Relaxed structures: In6Se5S

In In6Se5S, one S atom in 4 was replaced by P or Cl. All runs used one cell of 48 atoms, in which the atoms and the lattice relaxed.

In6Se5S (P3m1), relaxed in r2SCAN+rVV10:
{"group": "P3m1", "cell": {"a": 3.997, "c": 25.061}, "sites": [["In", "1a", 0, 0, 0.0036], ["In", "1a", 0, 0, 0.1147], ["In", "1b", "1/3", "2/3", 0.6666], ["In", "1b", "1/3", "2/3", 0.7778], ["In", "1c", "2/3", "1/3", 0.3295], ["In", "1c", "2/3", "1/3", 0.4409], ["S", "1b", "1/3", "2/3", 0.2859], ["Se", "1a", 0, 0, 0.6155], ["Se", "1a", 0, 0, 0.8288], ["Se", "1b", "1/3", "2/3", 0.4919], ["Se", "1c", "2/3", "1/3", 0.1655], ["Se", "1c", "2/3", "1/3", 0.9525]]}

P substituting for S in In6Se5S (P3m1), 1 in 4, spin-polarized, relaxed in r2SCAN+D3(BJ):
{"group": "P3m1", "cell": {"a": 8.029, "c": 24.927}, "sites": [["In", "1a", 0, 0, 0.666], ["In", "1a", 0, 0, 0.7777], ["In", "1b", "1/3", "2/3", 0.0048], ["In", "1b", "1/3", "2/3", 0.1167], ["In", "1c", "2/3", "1/3", 0.3288], ["In", "1c", "2/3", "1/3", 0.4406], ["In", "3d", 0.0001, 0.5, 0.7776], ["In", "3d", 0.1641, 0.3283, 0.3271], ["In", "3d", 0.1677, 0.3353, 0.4398], ["In", "3d", 0.3335, 0.1667, 0.0045], ["In", "3d", 0.3338, 0.1669, 0.1161], ["In", "3d", 0.5, 0, 0.6658], ["P", "1a", 0, 0, 0.2843], ["S", "3d", 0.0006, 0.5003, 0.2867], ["Se", "1a", 0, 0, 0.4898], ["Se", "1b", "1/3", "2/3", 0.6151], ["Se", "1b", "1/3", "2/3", 0.8285], ["Se", "1c", "2/3", "1/3", 0.1669], ["Se", "1c", "2/3", "1/3", 0.9536], ["Se", "3d", 0.0001, 0.5, 0.4914], ["Se", "3d", 0.1661, 0.3323, 0.1669], ["Se", "3d", 0.1668, 0.3336, 0.9538], ["Se", "3d", 0.3332, 0.1666, 0.6151], ["Se", "3d", 0.3334, 0.1667, 0.8284]]}

P substituting for S in In6Se5S (P3m1), 1 in 4, spin-polarized, relaxed in rVV10 (doubtful):
{"group": "P3m1", "cell": {"a": 8.212, "c": 24.715}, "sites": [["In", "1a", 0, 0, 0.6643], ["In", "1a", 0, 0, 0.7791], ["In", "1b", "1/3", "2/3", 0.0023], ["In", "1b", "1/3", "2/3", 0.1171], ["In", "1c", "2/3", "1/3", 0.3283], ["In", "1c", "2/3", "1/3", 0.4432], ["In", "3d", 0.1606, 0.3213, 0.3258], ["In", "3d", 0.1672, 0.3345, 0.4415], ["In", "3d", 0.3336, 0.1668, 0.0026], ["In", "3d", 0.3342, 0.1671, 0.1174], ["In", "3d", 0.5001, 0.0001, 0.6644], ["In", "3d", 0.5001, 0.0002, 0.7791], ["P", "1a", 0, 0, 0.2785], ["S", "3d", 0.0011, 0.5005, 0.2863], ["Se", "1a", 0, 0, 0.4935], ["Se", "1b", "1/3", "2/3", 0.6124], ["Se", "1b", "1/3", "2/3", 0.831], ["Se", "1c", "2/3", "1/3", 0.1697], ["Se", "1c", "2/3", "1/3", 0.9503], ["Se", "3d", 0.0008, 0.5004, 0.4945], ["Se", "3d", 0.1664, 0.3328, 0.9504], ["Se", "3d", 0.1666, 0.3332, 0.1689], ["Se", "3d", 0.3333, 0.1666, 0.6121], ["Se", "3d", 0.3333, 0.1667, 0.8312]]}

P substituting for S in In6Se5S (P3m1), 1 in 4, spin-polarized, relaxed in r2SCAN+rVV10:
{"group": "P3m1", "cell": {"a": 8.023, "c": 24.877}, "sites": [["In", "1a", 0, 0, 0.6658], ["In", "1a", 0, 0, 0.7777], ["In", "1b", "1/3", "2/3", 0.0045], ["In", "1b", "1/3", "2/3", 0.1167], ["In", "1c", "2/3", "1/3", 0.3288], ["In", "1c", "2/3", "1/3", 0.4408], ["In", "3d", 0.1642, 0.3284, 0.3271], ["In", "3d", 0.1677, 0.3354, 0.44], ["In", "3d", 0.3335, 0.1667, 0.0043], ["In", "3d", 0.3338, 0.1669, 0.1162], ["In", "3d", 0.5, 0.0001, 0.6658], ["In", "3d", 0.5, 0.0001, 0.7777], ["P", "1a", 0, 0, 0.284], ["S", "3d", 0.0006, 0.5003, 0.2864], ["Se", "1a", 0, 0, 0.4902], ["Se", "1b", "1/3", "2/3", 0.6148], ["Se", "1b", "1/3", "2/3", 0.8288], ["Se", "1c", "2/3", "1/3", 0.1672], ["Se", "1c", "2/3", "1/3", 0.9531], ["Se", "3d", 0.0001, 0.5, 0.4918], ["Se", "3d", 0.1661, 0.3323, 0.1672], ["Se", "3d", 0.1668, 0.3335, 0.9533], ["Se", "3d", 0.3332, 0.1666, 0.6147], ["Se", "3d", 0.3334, 0.1667, 0.8288]]}

Cl substituting for S in In6Se5S (P3m1), 1 in 4, spin-polarized, relaxed in r2SCAN+D3(BJ):
{"group": "P3m1", "cell": {"a": 8.025, "c": 25.137}, "sites": [["Cl", "1a", 0, 0, 0.2865], ["In", "1a", 0, 0, 0.6666], ["In", "1a", 0, 0, 0.7775], ["In", "1b", "1/3", "2/3", 0.0034], ["In", "1b", "1/3", "2/3", 0.1143], ["In", "1c", "2/3", "1/3", 0.3286], ["In", "1c", "2/3", "1/3", 0.4401], ["In", "3d", 0.1695, 0.339, 0.4427], ["In", "3d", 0.1799, 0.3597, 0.3325], ["In", "3d", 0.3333, 0.1667, 0.1139], ["In", "3d", 0.3334, 0.1667, 0.0031], ["In", "3d", 0.5, 0.0001, 0.7774], ["In", "3d", 0.5001, 0.0002, 0.6665], ["S", "3d", 0.0001, 0.5001, 0.2849], ["Se", "1a", 0, 0, 0.4904], ["Se", "1b", "1/3", "2/3", 0.616], ["Se", "1b", "1/3", "2/3", 0.8277], ["Se", "1c", "2/3", "1/3", 0.1644], ["Se", "1c", "2/3", "1/3", 0.9526], ["Se", "3d", 0.1664, 0.3327, 0.1645], ["Se", "3d", 0.1668, 0.3336, 0.9527], ["Se", "3d", 0.3331, 0.1665, 0.616], ["Se", "3d", 0.3334, 0.1667, 0.8278], ["Se", "3d", 0.5024, 0.0047, 0.4927]]}

Cl substituting for S in In6Se5S (P3m1), 1 in 4, spin-polarized, relaxed in rVV10:
{"group": "P3m1", "cell": {"a": 8.23, "c": 24.856}, "sites": [["Cl", "1a", 0, 0, 0.2849], ["In", "1a", 0, 0, 0.6653], ["In", "1a", 0, 0, 0.7795], ["In", "1b", "1/3", "2/3", 0.0018], ["In", "1b", "1/3", "2/3", 0.1161], ["In", "1c", "2/3", "1/3", 0.3262], ["In", "1c", "2/3", "1/3", 0.441], ["In", "3d", 0.168, 0.3361, 0.4444], ["In", "3d", 0.1775, 0.3549, 0.3298], ["In", "3d", 0.3333, 0.1667, 0.1155], ["In", "3d", 0.3335, 0.1667, 0.0014], ["In", "3d", 0.5001, 0.0001, 0.6652], ["In", "3d", 0.5001, 0.0003, 0.7794], ["S", "3d", 0.0015, 0.5007, 0.2823], ["Se", "1a", 0, 0, 0.4937], ["Se", "1b", "1/3", "2/3", 0.6133], ["Se", "1b", "1/3", "2/3", 0.8307], ["Se", "1c", "2/3", "1/3", 0.1673], ["Se", "1c", "2/3", "1/3", 0.9497], ["Se", "3d", 0.1662, 0.3323, 0.1674], ["Se", "3d", 0.1668, 0.3336, 0.9499], ["Se", "3d", 0.3331, 0.1666, 0.6132], ["Se", "3d", 0.3334, 0.1667, 0.831], ["Se", "3d", 0.502, 0.004, 0.4947]]}

Cl substituting for S in In6Se5S (P3m1), 1 in 4, spin-polarized, relaxed in r2SCAN+rVV10:
{"group": "P3m1", "cell": {"a": 8.017, "c": 25.087}, "sites": [["Cl", "1a", 0, 0, 0.2862], ["In", "1a", 0, 0, 0.6667], ["In", "1a", 0, 0, 0.7777], ["In", "1b", "1/3", "2/3", 0.0033], ["In", "1b", "1/3", "2/3", 0.1144], ["In", "1c", "2/3", "1/3", 0.3285], ["In", "1c", "2/3", "1/3", 0.4402], ["In", "3d", 0.1695, 0.3389, 0.4428], ["In", "3d", 0.1798, 0.3596, 0.3324], ["In", "3d", 0.3333, 0.1666, 0.1139], ["In", "3d", 0.3334, 0.1667, 0.0029], ["In", "3d", 0.5, 0.0001, 0.7775], ["In", "3d", 0.5001, 0.0002, 0.6665], ["S", "3d", 0.0001, 0.5001, 0.2845], ["Se", "1a", 0, 0, 0.4907], ["Se", "1b", "1/3", "2/3", 0.6156], ["Se", "1b", "1/3", "2/3", 0.8282], ["Se", "1c", "2/3", "1/3", 0.1647], ["Se", "1c", "2/3", "1/3", 0.9522], ["Se", "3d", 0.1663, 0.3327, 0.1648], ["Se", "3d", 0.1668, 0.3337, 0.9523], ["Se", "3d", 0.333, 0.1665, 0.6157], ["Se", "3d", 0.3335, 0.1667, 0.8283], ["Se", "3d", 0.5023, 0.0046, 0.4931]]}
